Relaxed structures: Sc4NiCu3

In Sc4NiCu3, every Sc atom was replaced by Y or Zr. Each began in the structure of Sc4NiCu3, and the atoms and the lattice relaxed within its symmetry.

Sc4NiCu3 (P4/mmm), relaxed in r2SCAN (our DFT code):
{"group": "P4/mmm", "cell": {"a": 3.215, "c": 12.85}, "sites": [["Cu", "1d", 0.5, 0.5, 0.5], ["Cu", "2h", 0.5, 0.5, 0.2469], ["Ni", "1c", 0.5, 0.5, 0], ["Sc", "2g", 0, 0, 0.1195], ["Sc", "2g", 0, 0, 0.3729]]}

Sc4NiCu3 (P4/mmm), relaxed in PBEsol (our DFT code):
{"group": "P4/mmm", "cell": {"a": 3.187, "c": 12.758}, "sites": [["Cu", "1d", 0.5, 0.5, 0.5], ["Cu", "2h", 0.5, 0.5, 0.2471], ["Ni", "1c", 0.5, 0.5, 0], ["Sc", "2g", 0, 0, 0.1194], ["Sc", "2g", 0, 0, 0.3729]]}

Sc4NiCu3 (P4/mmm), relaxed in optB86b-vdW (VASP):
{"group": "P4/mmm", "cell": {"a": 3.206, "c": 12.841}, "sites": [["Cu", "1d", 0.5, 0.5, 0.5], ["Cu", "2h", 0.5, 0.5, 0.2471], ["Ni", "1c", 0.5, 0.5, 0], ["Sc", "2g", 0, 0, 0.1192], ["Sc", "2g", 0, 0, 0.3729]]}

Sc4NiCu3 (P4/mmm), relaxed in r2SCAN+rVV10 (our DFT code):
{"group": "P4/mmm", "cell": {"a": 3.204, "c": 12.804}, "sites": [["Cu", "1d", 0.5, 0.5, 0.5], ["Cu", "2h", 0.5, 0.5, 0.2468], ["Ni", "1c", 0.5, 0.5, 0], ["Sc", "2g", 0, 0, 0.1196], ["Sc", "2g", 0, 0, 0.3729]]}

Sc4NiCu3 (P4/mmm), relaxed in TM (VASP):
{"group": "P4/mmm", "cell": {"a": 3.205, "c": 12.806}, "sites": [["Cu", "1d", 0.5, 0.5, 0.5], ["Cu", "2h", 0.5, 0.5, 0.2463], ["Ni", "1c", 0.5, 0.5, 0], ["Sc", "2g", 0, 0, 0.1196], ["Sc", "2g", 0, 0, 0.373]]}

Sc4NiCu3 (P4/mmm), relaxed in HSE06 (our DFT code):
{"group": "P4/mmm", "cell": {"a": 3.225, "c": 13.058}, "sites": [["Cu", "1d", 0.5, 0.5, 0.5], ["Cu", "2h", 0.5, 0.5, 0.2461], ["Ni", "1c", 0.5, 0.5, 0], ["Sc", "2g", 0, 0, 0.1173], ["Sc", "2g", 0, 0, 0.3737]]}

Sc4NiCu3 (P4/mmm), relaxed in LDA (SIESTA):
{"group": "P4/mmm", "cell": {"a": 3.132, "c": 12.558}, "sites": [["Cu", "1d", 0.5, 0.5, 0.5], ["Cu", "2h", 0.5, 0.5, 0.2473], ["Ni", "1c", 0.5, 0.5, 0], ["Sc", "2g", 0, 0, 0.1197], ["Sc", "2g", 0, 0, 0.3731]]}

Y4NiCu3 (P4/mmm), relaxed in PBEsol (our DFT code):
{"group": "P4/mmm", "cell": {"a": 3.396, "c": 13.648}, "sites": [["Cu", "1d", 0.5, 0.5, 0.5], ["Cu", "2h", 0.5, 0.5, 0.2478], ["Ni", "1c", 0.5, 0.5, 0], ["Y", "2g", 0, 0, 0.1197], ["Y", "2g", 0, 0, 0.3731]]}

Y4NiCu3 (P4/mmm), relaxed in optB86b-vdW (VASP):
{"group": "P4/mmm", "cell": {"a": 3.417, "c": 13.733}, "sites": [["Cu", "1d", 0.5, 0.5, 0.5], ["Cu", "2h", 0.5, 0.5, 0.2477], ["Ni", "1c", 0.5, 0.5, 0], ["Y", "2g", 0, 0, 0.1196], ["Y", "2g", 0, 0, 0.3731]]}

Y4NiCu3 (P4/mmm), relaxed in r2SCAN+rVV10 (our DFT code):
{"group": "P4/mmm", "cell": {"a": 3.419, "c": 13.743}, "sites": [["Cu", "1d", 0.5, 0.5, 0.5], ["Cu", "2h", 0.5, 0.5, 0.2475], ["Ni", "1c", 0.5, 0.5, 0], ["Y", "2g", 0, 0, 0.12], ["Y", "2g", 0, 0, 0.3731]]}

Y4NiCu3 (P4/mmm), relaxed in TM (VASP):
{"group": "P4/mmm", "cell": {"a": 3.414, "c": 13.707}, "sites": [["Cu", "1d", 0.5, 0.5, 0.5], ["Cu", "2h", 0.5, 0.5, 0.2474], ["Ni", "1c", 0.5, 0.5, 0], ["Y", "2g", 0, 0, 0.1201], ["Y", "2g", 0, 0, 0.3732]]}

Y4NiCu3 (P4/mmm), relaxed in HSE06 (our DFT code):
{"group": "P4/mmm", "cell": {"a": 3.456, "c": 13.948}, "sites": [["Cu", "1d", 0.5, 0.5, 0.5], ["Cu", "2h", 0.5, 0.5, 0.247], ["Ni", "1c", 0.5, 0.5, 0], ["Y", "2g", 0, 0, 0.118], ["Y", "2g", 0, 0, 0.3734]]}

Y4NiCu3 (P4/mmm), relaxed in LDA (SIESTA):
{"group": "P4/mmm", "cell": {"a": 3.335, "c": 13.399}, "sites": [["Cu", "1d", 0.5, 0.5, 0.5], ["Cu", "2h", 0.5, 0.5, 0.2476], ["Ni", "1c", 0.5, 0.5, 0], ["Y", "2g", 0, 0, 0.1199], ["Y", "2g", 0, 0, 0.3731]]}

Zr4NiCu3 (P4/mmm), unstable to distortion according to a learned potential, relaxed in PBEsol (our DFT code):
{"group": "P4/mmm", "cell": {"a": 3.226, "c": 12.722}, "sites": [["Cu", "1d", 0.5, 0.5, 0.5], ["Cu", "2h", 0.5, 0.5, 0.2471], ["Ni", "1c", 0.5, 0.5, 0], ["Zr", "2g", 0, 0, 0.1203], ["Zr", "2g", 0, 0, 0.3729]]}

Zr4NiCu3 (P4/mmm), unstable to distortion according to a learned potential, relaxed in optB86b-vdW (VASP):
{"group": "P4/mmm", "cell": {"a": 3.249, "c": 12.78}, "sites": [["Cu", "1d", 0.5, 0.5, 0.5], ["Cu", "2h", 0.5, 0.5, 0.2469], ["Ni", "1c", 0.5, 0.5, 0], ["Zr", "2g", 0, 0, 0.1202], ["Zr", "2g", 0, 0, 0.3728]]}

Zr4NiCu3 (P4/mmm), unstable to distortion according to a learned potential, relaxed in r2SCAN+rVV10 (our DFT code):
{"group": "P4/mmm", "cell": {"a": 3.24, "c": 12.817}, "sites": [["Cu", "1d", 0.5, 0.5, 0.5], ["Cu", "2h", 0.5, 0.5, 0.2471], ["Ni", "1c", 0.5, 0.5, 0], ["Zr", "2g", 0, 0, 0.1205], ["Zr", "2g", 0, 0, 0.3729]]}

Zr4NiCu3 (P4/mmm), unstable to distortion according to a learned potential, relaxed in HSE06 (our DFT code):
{"group": "P4/mmm", "cell": {"a": 3.252, "c": 12.945}, "sites": [["Cu", "1d", 0.5, 0.5, 0.5], ["Cu", "2h", 0.5, 0.5, 0.2473], ["Ni", "1c", 0.5, 0.5, 0], ["Zr", "2g", 0, 0, 0.12], ["Zr", "2g", 0, 0, 0.3726]]}

Y4NiCu3 (P4/mmm), held on the lattice of Sc4NiCu3, relaxed in r2SCAN (our DFT code):
{"group": "P4/mmm", "cell": {"a": 3.215, "c": 12.855}, "sites": [["Cu", "1d", 0.5, 0.5, 0.5], ["Cu", "2h", 0.5, 0.5, 0.2472], ["Ni", "1c", 0.5, 0.5, 0], ["Y", "2g", 0, 0, 0.121], ["Y", "2g", 0, 0, 0.3733]]}

Y4NiCu3 (P4/mmm), held on the lattice of Sc4NiCu3, relaxed in PBEsol (our DFT code):
{"group": "P4/mmm", "cell": {"a": 3.187, "c": 12.759}, "sites": [["Cu", "1d", 0.5, 0.5, 0.5], ["Cu", "2h", 0.5, 0.5, 0.2475], ["Ni", "1c", 0.5, 0.5, 0], ["Y", "2g", 0, 0, 0.1207], ["Y", "2g", 0, 0, 0.3734]]}

Y4NiCu3 (P4/mmm), held on the lattice of Sc4NiCu3, relaxed in optB86b-vdW (VASP):
{"group": "P4/mmm", "cell": {"a": 3.206, "c": 12.837}, "sites": [["Cu", "1d", 0.5, 0.5, 0.5], ["Cu", "2h", 0.5, 0.5, 0.2475], ["Ni", "1c", 0.5, 0.5, 0], ["Y", "2g", 0, 0, 0.1207], ["Y", "2g", 0, 0, 0.3733]]}

Y4NiCu3 (P4/mmm), held on the lattice of Sc4NiCu3, relaxed in r2SCAN+rVV10 (our DFT code):
{"group": "P4/mmm", "cell": {"a": 3.204, "c": 12.804}, "sites": [["Cu", "1d", 0.5, 0.5, 0.5], ["Cu", "2h", 0.5, 0.5, 0.2472], ["Ni", "1c", 0.5, 0.5, 0], ["Y", "2g", 0, 0, 0.121], ["Y", "2g", 0, 0, 0.3733]]}

Y4NiCu3 (P4/mmm), held on the lattice of Sc4NiCu3, relaxed in HSE06 (our DFT code):
{"group": "P4/mmm", "cell": {"a": 3.225, "c": 13.058}, "sites": [["Cu", "1d", 0.5, 0.5, 0.5], ["Cu", "2h", 0.5, 0.5, 0.2465], ["Ni", "1c", 0.5, 0.5, 0], ["Y", "2g", 0, 0, 0.1193], ["Y", "2g", 0, 0, 0.3733]]}
